Monoclinic Mn3Cd11 from first principles

This crystal was built from Mn3Au11 (C2/m) by replacing Au by Cd.

VASP relaxed the cell in PBEsol, with PBE PAW potentials (Mn_pv, Cd), a 500 eV cutoff, Gaussian smearing of 0.1 eV. That geometry also served for r2SCAN (GPAW) and MS-PBEl (VASP). A copy was also relaxed with the machine-learned potential SevenNet-l3i5.

Computing times, on virtual CPUs of a shared Intel Xeon server
Method | k-points | One run
PBEsol (VASP) | 8×8×2 | not given
r2SCAN (GPAW) | 8×8×2 | 16 min on 8 CPUs
MS-PBEl (VASP) | 8×8×2 | not given
SevenNet-l3i5 | n/a | under 1 s on 1 CPU
PBEsol+DMFT (w2dynamics) | 8×8×2 | not given
One run is the wall time to compute the 14-atom cell from scratch, at fixed geometry with those k-points, plus any analysis of its bands, orbitals and charges, which differs between methods. DMFT's k-points and times are for primitive cells, which can have fewer atoms, and one run covers its bands and all the iterations of its loop.

The formation energy's elemental references include antiferromagnetic fcc Mn. MS-PBEl is a meta-GGA “made simple”, meant for molecules on metals. The density of states is a broadened average over interpolated bands, and can be 20% or more from the value at the Fermi level itself. The spins were started parallel, and another order may lie lower.

The crystal is monoclinic (C2/m). Its primitive cell in extended XYZ format, in Å:
14
Lattice="4.6535 -2.1433 -0.0767 4.6535 2.1433 -0.0767 -1.9641 0 13.281" pbc="T T T"
Mn 0 0 0
Mn 2.697 0 8.436
Mn 4.646 0 4.692
Cd -0.982 0 6.641
Cd 0.899 0 2.86
Cd 6.444 0 10.268
Cd -0.116 0 9.427
Cd 7.459 0 3.7
Cd 1.826 0 5.645
Cd 5.517 0 7.483
Cd 0.853 0 12.32
Cd 6.49 0 0.807
Cd 3.746 0 1.826
Cd 3.597 0 11.302

At 0 K, SevenNet-l3i5 finds no imaginary vibration in a supercell of 56 atoms. In PBEsol it is unstable against its elements.

Property | Method and value
Formation energy (eV/atom) | PBEsol gives 0.199, SevenNet-l3i5 gives 0.112
Spin moment per atom (μB) | PBEsol gives 0.77, r2SCAN gives 0.82, MS-PBEl gives 0.83
Volume per atom (Å³) | PBEsol gives 18.88, SevenNet-l3i5 gives 19.81
Bulk modulus (GPa) | SevenNet-l3i5 gives 70
Density of states within 0.4 eV of E_F (states/eV per atom) | PBEsol gives 0.57, r2SCAN gives 0.42, MS-PBEl gives 0.45

It has no band gap in PBEsol, and the states at the Fermi level are mainly Mn d. Dynamical mean-field theory (PBEsol+DMFT in w2dynamics; U = 6 eV and J = 0.76 eV on Mn d) describes the paramagnet at 600 K. Such results depend on U and J. The paramagnet is a metal whose carriers scatter strongly off the large moments of Mn, so no mass enhancement is given. It has unscreened d moments of up to 3.4 μB.